Relaxed structures: YHfN2

Films of YHfN2 with (11-20) faces were cut to different thicknesses. Each has the bulk's composition, and bare surfaces. Indices refer to the conventional cell of the ordered crystal (R-3m). The in-plane lattice was held at the bulk's, and all atoms relaxed.

YHfN2 (R-3m), relaxed in r2SCAN+SOC:
{"group": "R-3m", "cell": {"a": 3.295, "c": 16.419}, "sites": [["Hf", "3b", 0, 0, 0.5], ["N", "6c", 0, 0, 0.2418], ["Y", "3a", 0, 0, 0]]}

The (11-20) surface of YHfN2 (R-3m), 4.9 Å film, relaxed in r2SCAN:
12
Lattice="5.7955 0.0002 0 -1.8746 5.3922 0 0 0 16.2743" pbc="T T F"
Y -0.937 2.696 6.394
Hf 2.898 0 6.624
N 1.179 1.315 6.618
N 2.742 4.077 6.618
Y 0 0 8.137
N 3.791 1.343 8.137
Hf 1.96 2.696 8.137
N 0.13 4.05 8.137
Hf 2.898 0 9.65
N 1.179 1.315 9.656
N 2.742 4.077 9.656
Y -0.937 2.696 9.88

The (11-20) surface of YHfN2 (R-3m), 4.9 Å film, relaxed in PBEsol:
12
Lattice="5.7566 -0.0001 0 -1.8623 5.3567 0 0 0 16.2743" pbc="T T F"
Y -0.931 2.678 6.428
Hf 2.878 0 6.639
N 1.165 1.307 6.618
N 2.73 4.049 6.618
Y 0 0 8.137
N 3.775 1.339 8.137
Hf 1.947 2.678 8.137
N 0.12 4.018 8.137
Hf 2.878 0 9.636
N 1.165 1.307 9.656
N 2.73 4.049 9.656
Y -0.931 2.678 9.846

The (11-20) surface of YHfN2 (R-3m), 4.9 Å film, relaxed in r2SCAN+SOC:
12
Lattice="5.7943 0.0004 0 -1.874 5.3904 0 0 0 16.2743" pbc="T T F"
Y -0.937 2.695 6.391
Hf 2.897 0 6.624
N 1.179 1.315 6.618
N 2.741 4.076 6.618
Y 0 0 8.137
N 3.789 1.34 8.137
Hf 1.96 2.695 8.137
N 0.132 4.05 8.137
Hf 2.897 0 9.651
N 1.179 1.315 9.656
N 2.741 4.076 9.656
Y -0.937 2.695 9.883

The (11-20) surface of YHfN2 (R-3m), 6.5 Å film, relaxed in r2SCAN:
16
Lattice="5.7955 0.0002 0 -1.8746 5.3922 0 0 0 17.9114" pbc="T T F"
Y -0.937 2.696 6.297
Hf 2.898 0 6.688
N 1.126 1.331 6.664
N 2.795 4.062 6.664
Hf 1.96 2.696 7.943
N 3.779 1.346 7.994
N 0.142 4.047 7.994
Y 0 0 8.094
Y -0.937 2.696 9.817
N 1.079 1.35 9.918
N 2.842 4.042 9.918
Hf 2.898 0 9.968
N 3.732 1.366 11.247
Hf 1.96 2.696 11.224
N 0.189 4.027 11.247
Y 0 0 11.614

The (11-20) surface of YHfN2 (R-3m), 6.5 Å film, relaxed in PBEsol:
16
Lattice="5.7566 -0.0001 0 -1.8623 5.3567 0 0 0 17.9114" pbc="T T F"
Y -0.931 2.678 6.39
N 1.125 1.315 6.646
N 2.769 4.041 6.646
Hf 2.878 0 6.723
N 3.763 1.335 8.017
Hf 1.947 2.678 7.966
N 0.131 4.021 8.017
Y 0 0 8.106
Y -0.931 2.678 9.806
Hf 2.878 0 9.945
N 1.062 1.343 9.894
N 2.832 4.014 9.894
Hf 1.947 2.678 11.188
N 3.7 1.363 11.265
N 0.194 3.994 11.265
Y 0 0 11.521

The (11-20) surface of YHfN2 (R-3m), 6.5 Å film, relaxed in r2SCAN+SOC:
16
Lattice="5.7943 0.0004 0 -1.874 5.3904 0 0 0 17.9114" pbc="T T F"
Y -0.937 2.695 6.296
Hf 2.897 0 6.687
N 1.125 1.33 6.666
N 2.795 4.06 6.666
Hf 1.96 2.695 7.943
N 3.778 1.345 7.994
N 0.142 4.045 7.994
Y 0 0 8.095
Y -0.937 2.695 9.816
N 1.079 1.35 9.917
N 2.841 4.041 9.917
Hf 2.897 0 9.968
N 3.732 1.365 11.246
Hf 1.96 2.695 11.224
N 0.188 4.026 11.246
Y 0 0 11.616

The (11-20) surface of YHfN2 (R-3m), 8.2 Å film, relaxed in r2SCAN:
20
Lattice="5.7955 0.0002 0 -1.8746 5.3922 0 0 0 19.5485" pbc="T T F"
Y -0.937 2.696 6.331
N 1.152 1.331 6.625
N 2.768 4.061 6.625
Hf 2.898 0 6.671
Hf 1.96 2.696 8.029
Y 0 0 8.063
N 3.773 1.326 8.063
N 0.148 4.066 8.063
Hf 2.898 0 9.774
N 1.115 1.38 9.774
Y -0.937 2.696 9.774
N 2.806 4.013 9.774
Y 0 0 11.485
N 3.773 1.326 11.485
Hf 1.96 2.696 11.52
N 0.148 4.066 11.485
Hf 2.898 0 12.877
N 1.152 1.331 12.924
N 2.768 4.061 12.924
Y -0.937 2.696 13.218

The (11-20) surface of YHfN2 (R-3m), 8.2 Å film, relaxed in PBEsol:
20
Lattice="5.7566 -0.0001 0 -1.8623 5.3567 0 0 0 19.5485" pbc="T T F"
Y -0.931 2.678 6.441
N 1.145 1.316 6.624
N 2.75 4.04 6.624
Hf 2.878 0 6.713
Y 0 0 8.093
N 3.76 1.325 8.068
Hf 1.947 2.678 8.065
N 0.135 4.031 8.068
Hf 2.878 0 9.774
N 1.103 1.378 9.774
Y -0.931 2.678 9.774
N 2.791 3.979 9.774
Y 0 0 11.456
N 3.76 1.325 11.481
Hf 1.947 2.678 11.484
N 0.135 4.031 11.481
Hf 2.878 0 12.836
N 1.145 1.316 12.924
N 2.75 4.04 12.924
Y -0.931 2.678 13.107

The (11-20) surface of YHfN2 (R-3m), 8.2 Å film, relaxed in r2SCAN+SOC:
20
Lattice="5.7943 0.0004 0 -1.874 5.3904 0 0 0 19.5485" pbc="T T F"
Y -0.937 2.695 6.33
N 1.153 1.331 6.626
N 2.768 4.06 6.626
Hf 2.897 0 6.672
Hf 1.96 2.695 8.029
Y 0 0 8.063
N 3.773 1.326 8.064
N 0.148 4.065 8.064
Hf 2.897 0 9.774
N 1.116 1.379 9.774
Y -0.937 2.695 9.774
N 2.805 4.012 9.774
Y 0 0 11.485
N 3.773 1.326 11.485
Hf 1.96 2.695 11.52
N 0.148 4.065 11.485
Hf 2.897 0 12.877
N 1.153 1.331 12.922
N 2.768 4.06 12.922
Y -0.937 2.695 13.218

The (11-20) surface of YHfN2 (R-3m), 9.8 Å film, relaxed in r2SCAN:
24
Lattice="5.7955 0.0002 0 -1.8746 5.3922 0 0 0 21.1856" pbc="T T F"
Y -0.937 2.696 6.226
Hf 2.898 0 6.648
N 1.142 1.336 6.626
N 2.779 4.057 6.626
Hf 1.96 2.696 7.986
Y 0 0 8.054
N 3.76 1.315 8.073
N 0.161 4.078 8.073
Y -0.937 2.696 9.728
Hf 2.898 0 9.839
N 1.107 1.385 9.798
N 2.814 4.007 9.798
Hf 1.96 2.696 11.347
N 3.752 1.311 11.388
N 0.169 4.082 11.388
Y 0 0 11.458
N 1.099 1.382 13.113
Y -0.937 2.696 13.132
N 2.822 4.011 13.113
Hf 2.898 0 13.199
Hf 1.96 2.696 14.538
N 3.717 1.36 14.56
N 0.204 4.032 14.56
Y 0 0 14.96

The (11-20) surface of YHfN2 (R-3m), 9.8 Å film, relaxed in PBEsol:
24
Lattice="5.7566 -0.0001 0 -1.8623 5.3567 0 0 0 21.1856" pbc="T T F"
Y -0.931 2.678 6.381
N 1.136 1.317 6.629
N 2.758 4.039 6.629
Hf 2.878 0 6.711
Hf 1.947 2.678 8.029
Y 0 0 8.095
N 3.755 1.322 8.067
N 0.139 4.035 8.067
Y -0.931 2.678 9.747
Hf 2.878 0 9.846
N 1.098 1.38 9.792
N 2.796 3.977 9.792
Hf 1.947 2.678 11.339
Y 0 0 11.439
N 3.727 1.298 11.394
N 0.167 4.058 11.394
N 1.07 1.357 13.119
Y -0.931 2.678 13.091
N 2.824 4 13.119
Hf 2.878 0 13.156
Hf 1.947 2.678 14.474
N 3.689 1.361 14.557
N 0.205 3.995 14.557
Y 0 0 14.805

The (11-20) surface of YHfN2 (R-3m), 9.8 Å film, relaxed in r2SCAN+SOC:
24
Lattice="5.7943 0.0004 0 -1.874 5.3904 0 0 0 21.1856" pbc="T T F"
Y -0.937 2.695 6.231
N 1.142 1.335 6.628
N 2.778 4.056 6.628
Hf 2.897 0 6.651
Hf 1.96 2.695 7.987
Y 0 0 8.056
N 3.76 1.315 8.071
N 0.16 4.075 8.071
Y -0.937 2.695 9.728
Hf 2.897 0 9.84
N 1.107 1.385 9.798
N 2.813 4.005 9.798
Hf 1.96 2.695 11.345
N 3.75 1.31 11.388
N 0.17 4.081 11.388
Y 0 0 11.458
N 1.097 1.38 13.114
Y -0.937 2.695 13.13
N 2.823 4.011 13.114
Hf 2.897 0 13.198
Hf 1.96 2.695 14.534
N 3.715 1.361 14.558
N 0.205 4.03 14.558
Y 0 0 14.954
